Crystal record: Ca3Zr3In2N2 (P-4m2)

Ca3Zr3In2N2 was derived from Sr3Zr3In2N2 (P-4m2; itself made from Gd3InN by substitution) by replacing Sr by Ca.

Method
The geometry is from PBEsol (VASP, 520 eV cutoff) under symmetry constraints. Values from the machine-learned potential PET-MAD-S 1.6 follow a separate relaxation.

Computing times, on virtual CPUs of a shared server
Method | k-points | One run
PBEsol (VASP) | 7×7×4 | 3.3 min on 2 CPUs
PET-MAD-S 1.6 | n/a | under 1 s on 1 CPU
One run is the wall time to compute the 10-atom cell from scratch, at fixed geometry with those k-points, plus any analysis of its bands, orbitals and charges, which differs between methods.

The density of states is a broadened average over interpolated bands, and can be 20% or more from the value at the Fermi level itself. In a related crystal, the density of states at E_F still moved on a denser k-mesh.

Properties
Formation energy (eV/atom): PBEsol gives −0.829, PET-MAD-S 1.6 gives −0.878
Volume per atom (Å³): PBEsol gives 19.69, PET-MAD-S 1.6 gives 20.26
Bulk modulus (GPa): PET-MAD-S 1.6 gives 86
Density of states at E_F (states/eV per atom): PBEsol gives 0.47

It has no band gap in PBEsol, and the states at the Fermi level are mainly Zr d.

Stability
At 0 K, PET-MAD-S 1.6 finds no imaginary vibration in a supercell of 40 atoms.

Structure
The crystal is tetragonal (P-4m2). Its primitive cell in fractional coordinates:
a, b, c = 4.614, 4.614, 9.245 Å; α, β, γ = 90°, 90°, 90°
N 0 0 0.7614
N 0 0 0.2386
Ca 0 0.5 0.7463
Ca 0 0 0.5
Ca 0.5 0 0.2537
Zr 0 0 0
Zr 0.5 0 0.7623
Zr 0 0.5 0.2377
In 0.5 0.5 0
In 0.5 0.5 0.5